Relaxed structures: LiYS2

One point defect at a time was put into LiYS2: Li vacancy; S vacancy; Li-on-Y antisite. The perfect cell has 28 atoms. Its lattice was held, and the atoms relaxed.

A neutral Li vacancy in LiYS2 (R-3m), 28-atom cell, relaxed in PBE (Quantum ESPRESSO):
{"group": "R-3", "cell": {"a": 10.341, "c": 18.522}, "sites": [["Li", "18f", 0.0489, 0.2415, 0.6674], ["S", "6c", 0, 0, 0.2479], ["S", "18f", 0.0494, 0.238, 0.4163], ["S", "18f", 0.0503, 0.2471, 0.9163], ["Y", "3b", 0, 0, 0.5], ["Y", "18f", 0.0481, 0.2364, 0.1629]]}

A neutral S vacancy in LiYS2 (R-3m), 28-atom cell, relaxed in PBE (Quantum ESPRESSO):
{"group": "R3", "cell": {"a": 10.341, "c": 18.522}, "sites": [["Li", "3a", 0, 0, 0.9995], ["Li", "9b", 0.0498, 0.2506, 0.6631], ["Li", "9b", 0.1415, 0.7133, 0.0001], ["S", "3a", 0, 0, 0.2504], ["S", "9b", 0.0484, 0.2397, 0.9174], ["S", "9b", 0.0492, 0.2399, 0.4171], ["S", "9b", 0.1416, 0.7121, 0.2512], ["S", "9b", 0.1428, 0.7167, 0.7502], ["Y", "3a", 0, 0, 0.5008], ["Y", "9b", 0.0491, 0.2389, 0.1673], ["Y", "9b", 0.1451, 0.7136, 0.5001]]}
